Relaxed structures: ZrS2

Biaxial strain was applied to ZrS2 in the (0001) plane. Positive strain is tensile. The atoms and the rest of the lattice relaxed, so that the only stress is the imposed one.

ZrS2 (R-3m), relaxed in vdW-DF2 (SIESTA):
{"group": "R-3m", "cell": {"a": 3.776, "c": 18.427}, "sites": [["S", "6c", 0, 0, 0.2541], ["Zr", "3a", 0, 0, 0]]}

ZrS2 (R-3m), -3% biaxial strain in the (0001) plane, relaxed in r2SCAN+D3(BJ) (VASP):
{"group": "R-3m", "cell": {"a": 3.564, "c": 18.179}, "sites": [["S", "6c", 0, 0, 0.2514], ["Zr", "3a", 0, 0, 0]]}

ZrS2 (R-3m), -3% biaxial strain in the (0001) plane, relaxed in rev-vdW-DF2 (Quantum ESPRESSO):
{"group": "R-3m", "cell": {"a": 3.553, "c": 18.189}, "sites": [["S", "6c", 0, 0, 0.2503], ["Zr", "3a", 0, 0, 0]]}

ZrS2 (R-3m), -3% biaxial strain in the (0001) plane, relaxed in vdW-DF2 (SIESTA):
{"group": "R-3m", "cell": {"a": 3.663, "c": 18.748}, "sites": [["S", "6c", 0, 0, 0.2528], ["Zr", "3a", 0, 0, 0]]}

ZrS2 (R-3m), -1.5% biaxial strain in the (0001) plane, relaxed in r2SCAN+D3(BJ) (VASP):
{"group": "R-3m", "cell": {"a": 3.619, "c": 18.036}, "sites": [["S", "6c", 0, 0, 0.2522], ["Zr", "3a", 0, 0, 0]]}

ZrS2 (R-3m), -1.5% biaxial strain in the (0001) plane, relaxed in rev-vdW-DF2 (Quantum ESPRESSO):
{"group": "R-3m", "cell": {"a": 3.608, "c": 18.038}, "sites": [["S", "6c", 0, 0, 0.251], ["Zr", "3a", 0, 0, 0]]}

ZrS2 (R-3m), -1.5% biaxial strain in the (0001) plane, relaxed in vdW-DF2 (SIESTA):
{"group": "R-3m", "cell": {"a": 3.719, "c": 18.59}, "sites": [["S", "6c", 0, 0, 0.2535], ["Zr", "3a", 0, 0, 0]]}

ZrS2 (R-3m), +1.5% biaxial strain in the (0001) plane, relaxed in r2SCAN+D3(BJ) (VASP):
{"group": "R-3m", "cell": {"a": 3.729, "c": 17.719}, "sites": [["S", "6c", 0, 0, 0.2536], ["Zr", "3a", 0, 0, 0]]}

ZrS2 (R-3m), +1.5% biaxial strain in the (0001) plane, relaxed in rev-vdW-DF2 (Quantum ESPRESSO):
{"group": "R-3m", "cell": {"a": 3.718, "c": 17.718}, "sites": [["S", "6c", 0, 0, 0.2525], ["Zr", "3a", 0, 0, 0]]}

ZrS2 (R-3m), +1.5% biaxial strain in the (0001) plane, relaxed in vdW-DF2 (SIESTA):
{"group": "R-3m", "cell": {"a": 3.833, "c": 18.25}, "sites": [["S", "6c", 0, 0, 0.2548], ["Zr", "3a", 0, 0, 0]]}

ZrS2 (R-3m), +3% biaxial strain in the (0001) plane, relaxed in r2SCAN+D3(BJ) (VASP):
{"group": "R-3m", "cell": {"a": 3.784, "c": 17.539}, "sites": [["S", "6c", 0, 0, 0.2543], ["Zr", "3a", 0, 0, 0]]}

ZrS2 (R-3m), +3% biaxial strain in the (0001) plane, relaxed in rev-vdW-DF2 (Quantum ESPRESSO):
{"group": "R-3m", "cell": {"a": 3.773, "c": 17.537}, "sites": [["S", "6c", 0, 0, 0.2532], ["Zr", "3a", 0, 0, 0]]}

ZrS2 (R-3m), +3% biaxial strain in the (0001) plane, relaxed in r2SCAN+rVV10 (VASP):
{"group": "R-3m", "cell": {"a": 3.789, "c": 17.597}, "sites": [["S", "6c", 0, 0, 0.2545], ["Zr", "3a", 0, 0, 0]]}

ZrS2 (R-3m), +3% biaxial strain in the (0001) plane, relaxed in vdW-DF2 (SIESTA):
{"group": "R-3m", "cell": {"a": 3.889, "c": 18.061}, "sites": [["S", "6c", 0, 0, 0.2554], ["Zr", "3a", 0, 0, 0]]}

ZrS2 (R-3m), +3% biaxial strain in the (0001) plane, other dimensions held, relaxed in r2SCAN+D3(BJ) (VASP):
{"group": "R-3m", "cell": {"a": 3.784, "c": 17.884}, "sites": [["S", "6c", 0, 0, 0.2557], ["Zr", "3a", 0, 0, 0]]}

ZrS2 (R-3m), +3% biaxial strain in the (0001) plane, other dimensions held, relaxed in rev-vdW-DF2 (Quantum ESPRESSO):
{"group": "R-3m", "cell": {"a": 3.773, "c": 17.885}, "sites": [["S", "6c", 0, 0, 0.2545], ["Zr", "3a", 0, 0, 0]]}

ZrS2 (R-3m), +3% biaxial strain in the (0001) plane, other dimensions held, relaxed in vdW-DF2 (SIESTA):
{"group": "R-3m", "cell": {"a": 3.889, "c": 18.428}, "sites": [["S", "6c", 0, 0, 0.2567], ["Zr", "3a", 0, 0, 0]]}
